Relaxed structures: MnGa2SbO8

In MnGa2SbO8, every Sb atom was replaced by P or Bi. Each began in the structure of MnGa2SbO8, and the atoms and the lattice relaxed within its symmetry.

MnGa2PO8 (Cmmm), spin-polarized, relaxed in PBEsol:
{"group": "Cmmm", "cell": {"a": 6.081, "b": 6.385, "c": 5.643}, "sites": [["Ga", "4l", 0, 0.5, 0.2541], ["Mn", "2a", 0, 0, 0], ["O", "4g", 0.2033, 0.5, 0], ["O", "4h", 0.2187, 0.5, 0.5], ["O", "8n", 0, 0.1778, 0.2711], ["P", "2d", 0, 0, 0.5]]}

MnGa2BiO8 (Cmmm), spin-polarized, relaxed in PBEsol:
{"group": "Cmmm", "cell": {"a": 6.392, "b": 6.499, "c": 6.143}, "sites": [["Bi", "2d", 0, 0, 0.5], ["Ga", "4l", 0, 0.5, 0.2381], ["Mn", "2a", 0, 0, 0], ["O", "4g", 0.2092, 0.5, 0], ["O", "4h", 0.1795, 0.5, 0.5], ["O", "8n", 0, 0.196, 0.2208]]}

MnGa2BiO8 (Cmmm), held on the lattice of MnGa2SbO8, spin-polarized, relaxed in r2SCAN:
{"group": "Cmmm", "cell": {"a": 6.325, "b": 6.462, "c": 5.985}, "sites": [["Bi", "2d", 0, 0, 0.5], ["Ga", "4l", 0, 0.5, 0.2417], ["Mn", "2a", 0, 0, 0], ["O", "4g", 0.2081, 0.5, 0], ["O", "4h", 0.1824, 0.5, 0.5], ["O", "8n", 0, 0.1991, 0.2244]]}

MnGa2BiO8 (Cmmm), held on the lattice of MnGa2SbO8, spin-polarized, relaxed in PBEsol:
{"group": "Cmmm", "cell": {"a": 6.297, "b": 6.493, "c": 5.983}, "sites": [["Bi", "2d", 0, 0, 0.5], ["Ga", "4l", 0, 0.5, 0.2382], ["Mn", "2a", 0, 0, 0], ["O", "4g", 0.2095, 0.5, 0], ["O", "4h", 0.1802, 0.5, 0.5], ["O", "8n", 0, 0.1975, 0.2213]]}
